Relaxed structures: TiPt3

Superlattices of TiPt3 and TiPd3 were built with (111) interfaces. Each has n planes of Pt and then n of Pd, and n was varied. Each stands free: its atoms and lattice relaxed, so the two kinds of layer share one in-plane lattice. The two pure crystals are given unstrained, in the same structure.

TiPt3 (Pm-3m), relaxed in r2SCAN (VASP):
{"group": "Pm-3m", "cell": {"a": 3.925}, "sites": [["Pt", "3c", 0, 0.5, 0.5], ["Ti", "1a", 0, 0, 0]]}

Ti2Pd3Pt3 (R-3m), 1 + 1 superlattice, relaxed in PBEsol (VASP):
{"group": "R-3m", "cell": {"a": 5.487, "c": 13.457}, "sites": [["Pd", "9e", 0, 0.5, 0], ["Pt", "9d", 0, 0.5, 0.5], ["Ti", "3a", 0, 0, 0], ["Ti", "3b", 0, 0, 0.5]]}

Ti2Pd3Pt3 (R-3m), 2 + 2 superlattice, relaxed in r2SCAN (VASP):
{"group": "R-3m", "cell": {"a": 5.528, "c": 27.134}, "sites": [["Pd", "18h", 0.0006, 0.5003, 0.3742], ["Pt", "18h", 0.0004, 0.5002, 0.1241], ["Ti", "6c", 0, 0, 0.1255], ["Ti", "6c", 0, 0, 0.3755]]}

Ti2Pd3Pt3 (R-3m), 2 + 2 superlattice, relaxed in PBEsol (VASP):
{"group": "R-3m", "cell": {"a": 5.488, "c": 26.92}, "sites": [["Pd", "18h", 0.0005, 0.5003, 0.3743], ["Pt", "18h", 0.0003, 0.5001, 0.1242], ["Ti", "6c", 0, 0, 0.1252], ["Ti", "6c", 0, 0, 0.3753]]}
